Relaxed structures: Ga5P4As

A uniaxial stress strained Ga5P4As along [1-100]. Positive strain is tensile. Indices refer to the conventional cell of the ordered crystal (R3m). On the cubic axes of the simpler crystal in which P and As aren't told apart, [1-100] is of the type <211>. The atoms and the rest of the lattice relaxed, so that the only stress is the imposed one.

Ga5P4As (R3m), -1.6% uniaxial strain along [1-100], relaxed in PBEsol:
{"group": "Cm", "cell": {"a": 6.607, "b": 3.896, "c": 16.002, "beta": 97.54}, "sites": [["As", "2a", 0.2511, 0.5, 0.2507], ["Ga", "2a", 0.0992, 0.5, 0.7998], ["Ga", "2a", 0.1999, 0, 0.6021], ["Ga", "2a", 0.3006, 0.5, 0.4046], ["Ga", "2a", 0.3973, 0, 0.1948], ["Ga", "2a", 0.4985, 0.5, 0.9975], ["P", "2a", 0.0512, 0.5, 0.6513], ["P", "2a", 0.1519, 0, 0.4536], ["P", "2a", 0.3498, 0, 0.0467], ["P", "2a", 0.4505, 0.5, 0.849]]}

Ga5P4As (R3m), -0.8% uniaxial strain along [1-100], relaxed in PBEsol:
{"group": "Cm", "cell": {"a": 6.661, "b": 3.886, "c": 15.992, "beta": 97.8}, "sites": [["As", "2a", 0.2494, 0, 0.7495], ["Ga", "2a", 0.0011, 0, 0.0024], ["Ga", "2a", 0.1021, 0.5, 0.8051], ["Ga", "2a", 0.1989, 0, 0.5953], ["Ga", "2a", 0.2996, 0.5, 0.3978], ["Ga", "2a", 0.4004, 0, 0.2001], ["P", "2a", 0.05, 0, 0.1511], ["P", "2a", 0.1507, 0.5, 0.9534], ["P", "2a", 0.3485, 0.5, 0.5465], ["P", "2a", 0.4492, 0, 0.3488]]}

Ga5P4As (R3m), +0.8% uniaxial strain along [1-100], relaxed in PBEsol:
{"group": "Cm", "cell": {"a": 6.768, "b": 3.868, "c": 15.971, "beta": 98.29}, "sites": [["As", "2a", 0.2497, 0.5, 0.2503], ["Ga", "2a", 0.1004, 0.5, 0.8001], ["Ga", "2a", 0.2012, 0, 0.6025], ["Ga", "2a", 0.302, 0.5, 0.4049], ["Ga", "2a", 0.3988, 0, 0.1952], ["Ga", "2a", 0.4996, 0.5, 0.9978], ["P", "2a", 0.05, 0.5, 0.651], ["P", "2a", 0.1508, 0, 0.4532], ["P", "2a", 0.3484, 0, 0.0464], ["P", "2a", 0.4492, 0.5, 0.8487]]}

Ga5P4As (R3m), +1.6% uniaxial strain along [1-100], relaxed in PBEsol:
{"group": "Cm", "cell": {"a": 6.822, "b": 3.859, "c": 15.959, "beta": 98.53}, "sites": [["As", "2a", 0.2493, 0.5, 0.2501], ["Ga", "2a", 0.1007, 0.5, 0.8003], ["Ga", "2a", 0.2015, 0, 0.6026], ["Ga", "2a", 0.3024, 0.5, 0.405], ["Ga", "2a", 0.3993, 0, 0.1953], ["Ga", "2a", 0.4999, 0.5, 0.998], ["P", "2a", 0.0496, 0.5, 0.6509], ["P", "2a", 0.1504, 0, 0.4531], ["P", "2a", 0.348, 0, 0.0463], ["P", "2a", 0.4488, 0.5, 0.8486]]}

Ga5P4As (R3m), +1.6% uniaxial strain along [1-100], other dimensions held, relaxed in PBEsol:
{"group": "Cm", "cell": {"a": 6.822, "b": 3.877, "c": 15.987, "beta": 98.18}, "sites": [["As", "2a", 0.2508, 0, 0.7499], ["Ga", "2a", 0.0002, 0, 0.0021], ["Ga", "2a", 0.1008, 0.5, 0.8047], ["Ga", "2a", 0.1975, 0, 0.595], ["Ga", "2a", 0.2985, 0.5, 0.3975], ["Ga", "2a", 0.3993, 0, 0.1998], ["P", "2a", 0.0512, 0, 0.1514], ["P", "2a", 0.152, 0.5, 0.9537], ["P", "2a", 0.3494, 0.5, 0.5469], ["P", "2a", 0.4503, 0, 0.3491]]}
